Trigonal AcIrTeO6 from first principles

AcIrTeO6 was derived from AcCoTeO6 (P312) by replacing Co by Ir.

Method
r2SCAN: meta-GGA DFT (VASP), gave the structure
HSE06: hybrid DFT (VASP), at the r2SCAN geometry
PBEsol: plane-wave DFT (VASP), relaxed for itself
LDA+SOC: plane-wave DFT (VASP), at the r2SCAN geometry

Computing times, on virtual CPUs of a shared Intel Xeon server
Method | k-points | One run
r2SCAN (VASP) | 7×7×6 | 4.9 min on 2 CPUs
PBEsol (VASP) | 7×7×6 | 2.2 min on 1 CPU
LDA+SOC (VASP) | 7×7×6 | 3.9 min on 4 CPUs
r2SCAN+rVV10 (VASP) | 7×7×6 | 6.4 min on 2 CPUs
TASK (VASP) | 7×7×6 | 7.2 min on 1 CPU
DD-RSH-CAM (VASP) | 4×4×3 | 9.2 min on 8 CPUs
HSE06 (VASP) | 6×6×6 | 12 min on 16 CPUs
One run is the wall time to compute the 9-atom cell from scratch, at fixed geometry with those k-points, plus any analysis of its bands, orbitals and charges, which differs between methods. HSE06 (VASP) takes its exact exchange from every second k-point along each axis. One run of DD-RSH-CAM (VASP) leaves out the run for its permittivity.

Properties
Band gap (eV): r2SCAN gives 1.88, HSE06 gives 2.96, PBEsol gives 1.08, LDA+SOC gives 1.03
Formation energy (eV/atom): r2SCAN gives −1.895, PBEsol gives −1.769
Volume per atom (Å³): r2SCAN gives 14.56, PBEsol gives 14.48
Bulk modulus (GPa): r2SCAN gives 144, PBEsol gives 137
Shear modulus (GPa): r2SCAN gives 47, PBEsol gives 46
Debye temperature from elasticity (K): r2SCAN gives 328, PBEsol gives 327

In r2SCAN the gap is indirect; the valence edge is mainly Ir d and O p. The machine-learned potential CHGNet 0.3.0 disagrees on the shear modulus, giving 24 GPa. The hybrid DD-RSH-CAM in the program VASP disagrees on the band gap, giving 3.99 eV.

Stability
At 0 K, PBEsol finds no imaginary vibration at the zone centre.

Structure
The crystal is trigonal (P312). Its primitive cell in fractional coordinates:
a, b, c = 5.326, 5.326, 5.335 Å; α, β, γ = 90°, 90°, 120°
O 0.3485 0.0418 0.7973
O 0.9582 0.3067 0.7973
O 0.6933 0.6515 0.7973
O 0.9582 0.6515 0.2027
O 0.6933 0.0418 0.2027
O 0.3485 0.3067 0.2027
Ir 0 0 0
Te 0.6667 0.3333 0
Ac 0.3333 0.6667 0.5

Ac has 6 O at 2.52 Å; Te has 6 O at 1.95 Å; Ir has 6 O at 2.06 Å.